Relaxed structures: Ga7AlAs7Sb

One point defect at a time was put into Ga7AlAs7Sb: Ga vacancy (site 7 of 7); Ga-on-As antisite (site 5 of 7); Al interstitial. The perfect cell has 48 atoms. Its lattice was held, and the atoms relaxed.

A neutral Ga vacancy (site 7 of 7) in Ga7AlAs7Sb (R3m), 48-atom cell, spin-polarized, relaxed in r2SCAN:
47
Lattice="-6.0765 -3.5082 0 6.0765 -3.5082 0 2.0255 1.1694 26.4604" pbc="T T T"
Sb -2.025 -3.512 2.392
Sb 2.033 -3.504 2.388
Sb 6.073 -3.506 2.392
Ga 0 -4.678 3.475
Ga 4.051 -4.676 3.478
Ga 2.027 -1.17 3.478
As 0.003 -4.676 5.923
As -2.025 -1.171 5.925
As 2.025 -1.168 5.925
Ga -4.051 -2.338 6.739
Ga 0.001 -2.339 6.739
Ga 4.052 -2.338 6.735
As -4.051 -2.339 9.199
As 0 -2.339 9.199
As 4.051 -2.339 9.197
Ga -2.025 -3.509 10.014
Ga 2.025 -3.508 10.014
Ga 0 0 10.014
As -2.026 -3.509 12.477
As 2.025 -3.509 12.477
As 6.076 -3.508 12.477
Al -0.001 -4.678 13.287
Al -2.026 -1.17 13.283
Al 2.025 -1.17 13.283
As -2.027 -1.17 15.744
As 2.024 -1.17 15.744
As -0.002 -4.679 15.751
Ga -4.049 -2.342 16.571
Ga -0.002 -2.336 16.571
Ga 4.045 -2.343 16.572
As -4.056 -2.342 19.024
As -0.005 -2.341 19.024
As 4.049 -2.34 19.026
Ga -2.022 -3.514 19.869
Ga 2.011 -3.517 19.861
Ga 6.073 -3.502 19.869
As -1.888 -3.59 22.309
As 1.91 -3.575 22.305
As 6.074 -3.349 22.309
Ga -2.02 -1.178 22.962
Ga 2.021 -1.16 22.962
As 0.004 -4.675 25.209
As -2.024 -1.17 25.448
As 2.026 -1.167 25.448
Ga 1.967 -5.812 26.158
Ga 0.001 -2.407 26.158
Ga 4.111 -2.304 26.152

A neutral Ga vacancy (site 7 of 7) in Ga7AlAs7Sb (R3m), 48-atom cell, spin-polarized, relaxed in PBEsol:
47
Lattice="-6.0677 -3.5032 0 6.0677 -3.5032 0 2.0226 1.1677 26.4256" pbc="T T T"
Sb -2.021 -3.513 2.356
Sb 2.033 -3.497 2.353
Sb 6.06 -3.497 2.356
Ga 0.003 -4.669 3.455
Ga -2.022 -1.169 3.455
Ga 2.021 -1.167 3.455
As 0.004 -4.668 5.904
As -2.021 -1.171 5.904
As 2.021 -1.165 5.904
Ga -4.044 -2.335 6.723
Ga 0.001 -2.335 6.723
Ga 4.046 -2.335 6.714
As -4.044 -2.335 9.184
As 0 -2.335 9.184
As 4.045 -2.335 9.179
Ga -2.022 -3.504 10.001
Ga 2.023 -3.503 10
Ga 6.067 -3.502 10.001
As -2.022 -3.504 12.465
As 2.022 -3.504 12.465
As 6.067 -3.502 12.465
Al -0.001 -4.671 13.285
Al -2.023 -1.168 13.277
Al 2.022 -1.168 13.277
As -2.024 -1.169 15.742
As 2.021 -1.168 15.742
As -0.001 -4.672 15.755
Ga -4.041 -2.339 16.572
Ga -0.001 -2.33 16.572
Ga 4.038 -2.34 16.572
As -4.047 -2.338 19.027
As -0.003 -2.336 19.027
As 4.041 -2.338 19.028
Ga -2.016 -3.51 19.872
Ga 2.009 -3.511 19.872
Ga 6.065 -3.494 19.872
As -1.84 -3.61 22.317
As 1.845 -3.605 22.32
As 6.066 -3.292 22.317
Ga -2.021 -1.17 22.927
Ga 2.021 -1.165 22.927
As 0.003 -4.669 25.041
As -2.02 -1.168 25.407
As 2.024 -1.166 25.407
Ga 1.944 -5.79 26.094
Ga 0.003 -2.428 26.094
Ga 4.127 -2.288 26.09

A neutral Ga-on-As antisite (site 5 of 7) in Ga7AlAs7Sb (R3m), 48-atom cell, spin-polarized, relaxed in r2SCAN:
48
Lattice="-6.0765 -3.5082 0 6.0765 -3.5082 0 2.0255 1.1694 26.4604" pbc="T T T"
Sb -2.018 -3.504 2.476
Sb 2.031 -3.505 2.468
Sb 0.006 0.003 2.468
Ga 0.007 -4.676 3.524
Ga 4.056 -4.672 3.524
Ga 2.03 -1.167 3.523
As -0.001 -4.68 5.952
As 4.049 -4.678 5.952
As 2.024 -1.17 5.952
Ga -4.053 -2.34 6.756
Ga -0.003 -2.34 6.751
Ga 4.049 -2.34 6.756
As -4.06 -2.343 9.198
As -0.01 -2.345 9.191
As 4.043 -2.344 9.198
Ga -2.034 -3.513 10.002
Ga 2.013 -3.511 10
Ga -0.009 -0.009 10
As -2.038 -3.516 12.448
As 2.003 -3.513 12.445
As -0.015 -0.017 12.445
Al -0.017 -4.698 13.235
Al 4.025 -4.682 13.235
Al 2.015 -1.176 13.249
As -0.023 -4.703 15.677
As 4.017 -4.685 15.677
As 2.005 -1.181 15.698
Ga 2.003 -5.857 16.508
Ga -0.044 -2.364 16.501
Ga 4.031 -2.354 16.508
Ga 0.018 -2.328 18.916
As 2.027 -5.83 18.976
As 4.066 -2.346 18.976
Ga -2.008 -3.498 19.741
Ga 2.01 -3.475 19.778
Ga 0.021 -0.03 19.778
As -2.009 -3.498 22.22
As 2.061 -3.503 22.244
As 6.099 -3.48 22.244
Ga 0.021 -4.651 23.026
Ga -1.992 -1.164 23.026
Ga 2.041 -1.161 23.021
As 0.015 -4.663 25.494
As -2.006 -1.164 25.494
As 2.041 -1.161 25.491
Ga -4.036 -2.33 26.276
Ga 0.017 -2.329 26.288
Ga 4.067 -2.33 26.276

A neutral Ga-on-As antisite (site 5 of 7) in Ga7AlAs7Sb (R3m), 48-atom cell, spin-polarized, relaxed in PBEsol:
48
Lattice="-6.0677 -3.5032 0 6.0677 -3.5032 0 2.0226 1.1677 26.4256" pbc="T T T"
Sb -2.021 -3.502 2.468
Sb 2.022 -3.503 2.458
Sb 0.001 0 2.458
Ga 0.002 -4.673 3.519
Ga 4.045 -4.668 3.519
Ga 2.022 -1.168 3.519
As 0.001 -4.672 5.945
As 4.045 -4.669 5.945
As 2.023 -1.167 5.945
Ga -4.045 -2.335 6.747
Ga 0 -2.336 6.74
Ga 4.045 -2.335 6.747
As -4.046 -2.336 9.187
As -0.001 -2.336 9.178
As 4.044 -2.336 9.187
Ga -2.021 -3.502 9.986
Ga 2.019 -3.502 9.985
Ga -0.001 -0.004 9.985
As -2.017 -3.5 12.429
As 2.015 -3.5 12.429
As -0.001 -0.009 12.429
Al -0.001 -4.683 13.224
Al 4.034 -4.666 13.224
Al 2.031 -1.163 13.225
As -0.001 -4.68 15.668
As 4.037 -4.668 15.668
As 2.028 -1.165 15.669
Ga -4.046 -2.336 16.489
Ga -0.002 -2.337 16.481
Ga 4.044 -2.336 16.489
Ga 0 -2.335 18.888
As -4.046 -2.335 18.955
As 4.045 -2.336 18.955
Ga -1.996 -3.488 19.738
Ga 1.995 -3.487 19.74
Ga 0 -0.032 19.74
As -2.033 -3.509 22.205
As 2.036 -3.509 22.206
As 6.069 -3.488 22.206
Ga 0.001 -4.657 22.995
Ga -2.01 -1.174 22.995
Ga 2.013 -1.173 22.994
As 0.001 -4.666 25.46
As -2.017 -1.169 25.46
As 2.02 -1.169 25.459
Ga -4.044 -2.335 26.24
Ga 4.046 -2.335 26.24
Ga 0.001 -2.335 26.255

A neutral Al interstitial in Ga7AlAs7Sb (R3m), 48-atom cell, relaxed in r2SCAN:
49
Lattice="-6.0765 -3.5082 0 6.0765 -3.5082 0 2.0255 1.1694 26.4604" pbc="T T T"
Ga -0.013 -4.685 0.908
Sb -2.103 -3.566 2.471
Sb 2.083 -3.554 2.469
Sb 0.006 -0.141 2.474
Ga -0.006 -4.764 3.63
Ga -2.019 -1.255 3.593
Ga 2.014 -1.26 3.625
As -2.034 -1.23 6.016
As 2.017 -1.229 6.044
As -0.005 -4.734 6.052
Ga -4.05 -2.399 6.816
Ga -0.011 -2.389 6.818
Ga 4.04 -2.403 6.813
As -4.054 -2.395 9.248
As -0.006 -2.396 9.249
As 4.048 -2.399 9.246
Ga -2.03 -3.567 10.024
Ga 2.022 -3.564 10.024
Ga -0.003 -0.057 10.024
As -2.028 -3.561 12.468
As 2.024 -3.559 12.468
As -0.001 -0.051 12.468
Al -0.001 -4.728 13.24
Al -2.027 -1.221 13.239
Al 2.024 -1.22 13.242
As 0.003 -4.723 15.682
As -2.024 -1.216 15.681
As 2.029 -1.215 15.683
Ga -4.049 -2.384 16.467
Ga 0.002 -2.383 16.465
Ga 4.055 -2.385 16.465
As -4.047 -2.38 18.907
As 0.004 -2.379 18.905
As 4.055 -2.382 18.906
Ga -2.02 -3.55 19.671
Ga 2.029 -3.548 19.672
Ga 0.005 -0.041 19.677
As -2.019 -3.546 22.121
As 2.032 -3.541 22.12
As 0.009 -0.039 22.129
Ga 0.006 -4.712 22.873
Ga -2.021 -1.207 22.87
Ga 2.036 -1.205 22.891
As 0.034 -4.685 25.344
As 4.018 -4.693 25.338
As 2.036 -1.196 25.363
Ga -0.074 -2.32 26.153
Ga 4.134 -2.324 26.159
Al 2.033 1.101 26.195

A neutral Al interstitial in Ga7AlAs7Sb (R3m), 48-atom cell, relaxed in PBEsol:
49
Lattice="-6.0677 -3.5032 0 6.0677 -3.5032 0 2.0226 1.1677 26.4256" pbc="T T T"
Ga -0.005 -4.68 0.876
Sb -2.089 -3.551 2.454
Sb 2.079 -3.543 2.453
Sb 0.004 -0.127 2.464
Ga -0.002 -4.744 3.622
Ga -2.017 -1.244 3.586
Ga 2.016 -1.247 3.605
As -0.003 -4.728 6.044
As -2.028 -1.229 6.006
As 2.019 -1.228 6.022
Ga -4.042 -2.398 6.803
Ga -0.007 -2.386 6.803
Ga 4.037 -2.4 6.799
As -4.045 -2.393 9.234
As -0.002 -2.391 9.234
As 4.045 -2.395 9.232
Ga -2.023 -3.562 10.009
Ga 2.022 -3.56 10.008
Ga -0.001 -0.056 10.01
As -2.023 -3.557 12.451
As 2.021 -3.555 12.45
As -0.001 -0.052 12.452
Al 0 -4.723 13.229
Al -2.024 -1.22 13.227
Al 2.022 -1.22 13.23
As 0.003 -4.717 15.672
As -2.022 -1.215 15.671
As 2.025 -1.215 15.673
Ga 0 -2.38 16.45
Ga 4.049 -2.382 16.449
Ga -4.044 -2.384 16.45
As -4.044 -2.379 18.89
As -0.001 -2.377 18.89
As 4.049 -2.378 18.89
Ga -2.022 -3.547 19.648
Ga 2.023 -3.544 19.635
Ga 0.003 -0.043 19.651
As -2.023 -3.544 22.104
As 2.025 -3.539 22.082
As 0.006 -0.04 22.108
Ga 0.007 -4.705 22.842
Ga -2.026 -1.204 22.839
Ga 2.026 -1.213 22.866
As 0.06 -4.665 25.314
As 3.985 -4.67 25.31
As 2.027 -1.232 25.342
Ga -0.107 -2.305 26.126
Ga 4.157 -2.306 26.127
Al 2.027 1.062 26.165
